Crystal record: ZrW2S2Se4 (C2)

This crystal was built from SnPt2S2Se4 (C2; itself made from PtSe2 by substitution) by replacing Pt by Hf, then replacing Sn by Zr, then replacing Hf by W.

We optimised the atoms and lattice with plane-wave rVV10 in our DFT code, keeping the symmetry. We then ran the hybrid HSE06 (our DFT code) on the result. For comparison we relaxed it with r2SCAN+rVV10 (our DFT code).

Computing times, on virtual CPUs of a shared AMD EPYC server
Method | k-points | One run
rVV10 (our DFT code) | 6×6×6 | 86 s on 1 CPU
r2SCAN+rVV10 (our DFT code) | 6×6×6 | 93 s on 1 CPU
rMGGAC (VASP) | 6×6×6 | not given
HISS (our DFT code) | 4×4×3 | 3 min on 2 CPUs
HSE06 (our DFT code) | 6×6×6 | 94 s on 8 CPUs
One run is the wall time to compute the 9-atom cell from scratch, at fixed geometry with those k-points, plus any analysis of its bands, orbitals and charges, which differs between methods.

A machine-learned potential finds that this structure, once disturbed, distorts and gains at least 38 meV per atom. The formation energy's elemental references include the S8 molecule. HSE06 tends to make a metal's bands too wide and its moments too large, so a GGA is often nearer to measurement. The density of states is a broadened average over interpolated bands, and can be 20% or more from the value at the Fermi level itself. The geometry comes from the rVV10 functional, which tends to make lattice constants too large, by up to about 3%.

The crystal is monoclinic (C2). Its primitive cell in extended XYZ format, in Å:
9
Lattice="2.952 -5.3624 -0.024 2.952 5.3624 -0.024 -0.0307 0 6.2084" pbc="T T T"
S 1.04 1.835 1.558
S 4.834 1.835 4.602
Se 2.082 -0.002 4.651
Se 4.842 -1.827 4.424
Se 3.791 -0.002 1.509
Se 1.031 -1.827 1.737
Zr 2.952 -5.331 -0.024
W 2.952 -2.082 -0.024
W 2.952 2.041 -0.024

Formation energy (eV/atom): rVV10 gives −0.688, r2SCAN+rVV10 gives −0.816
Volume per atom (Å³): rVV10 gives 21.84, r2SCAN+rVV10 gives 21.22
Density of states at E_F (states/eV per atom): rVV10 gives 0.68, HSE06 gives 0.54, r2SCAN+rVV10 gives 0.62
Highest phonon at Γ (cm⁻¹): rVV10 gives 362

It has no band gap in rVV10, and the states at the Fermi level are mainly W d and Se p. It has none in HSE06 either.

At 0 K, rVV10 finds it unstable, with imaginary vibration at the zone centre (down to 102i cm⁻¹).